Relaxed structures: Sr2PbTi3O9

In Sr2PbTi3O9 at 4 GPa, every Ti atom was replaced by Zr, Sn or Hf. Each began in the structure of Sr2PbTi3O9, and the atoms and the lattice relaxed at 4 GPa within its symmetry.

Sr2PbTi3O9 (P4/mmm), at 4 GPa, relaxed in PBE (VASP):
{"group": "P4/mmm", "cell": {"a": 3.92, "c": 11.769}, "sites": [["O", "1c", 0.5, 0.5, 0], ["O", "2e", 0, 0.5, 0.5], ["O", "2h", 0.5, 0.5, 0.334], ["O", "4i", 0, 0.5, 0.1706], ["Pb", "1a", 0, 0, 0], ["Sr", "2g", 0, 0, 0.3341], ["Ti", "1d", 0.5, 0.5, 0.5], ["Ti", "2h", 0.5, 0.5, 0.1682]]}

Sr2PbZr3O9 (P4/mmm), at 4 GPa, relaxed in PBE (VASP):
{"group": "P4/mmm", "cell": {"a": 4.144, "c": 12.437}, "sites": [["O", "1c", 0.5, 0.5, 0], ["O", "2e", 0, 0.5, 0.5], ["O", "2h", 0.5, 0.5, 0.3336], ["O", "4i", 0, 0.5, 0.1712], ["Pb", "1a", 0, 0, 0], ["Sr", "2g", 0, 0, 0.3339], ["Zr", "1d", 0.5, 0.5, 0.5], ["Zr", "2h", 0.5, 0.5, 0.1675]]}

Sr2PbSn3O9 (P4/mmm), at 4 GPa, relaxed in PBE (VASP):
{"group": "P4/mmm", "cell": {"a": 4.081, "c": 12.243}, "sites": [["O", "1c", 0.5, 0.5, 0], ["O", "2e", 0, 0.5, 0.5], ["O", "2h", 0.5, 0.5, 0.3336], ["O", "4i", 0, 0.5, 0.1702], ["Pb", "1a", 0, 0, 0], ["Sn", "1d", 0.5, 0.5, 0.5], ["Sn", "2h", 0.5, 0.5, 0.1671], ["Sr", "2g", 0, 0, 0.3341]]}

Sr2PbHf3O9 (P4/mmm), at 4 GPa, relaxed in PBE (VASP):
{"group": "P4/mmm", "cell": {"a": 4.111, "c": 12.336}, "sites": [["Hf", "1d", 0.5, 0.5, 0.5], ["Hf", "2h", 0.5, 0.5, 0.1675], ["O", "1c", 0.5, 0.5, 0], ["O", "2e", 0, 0.5, 0.5], ["O", "2h", 0.5, 0.5, 0.3336], ["O", "4i", 0, 0.5, 0.1708], ["Pb", "1a", 0, 0, 0], ["Sr", "2g", 0, 0, 0.3339]]}
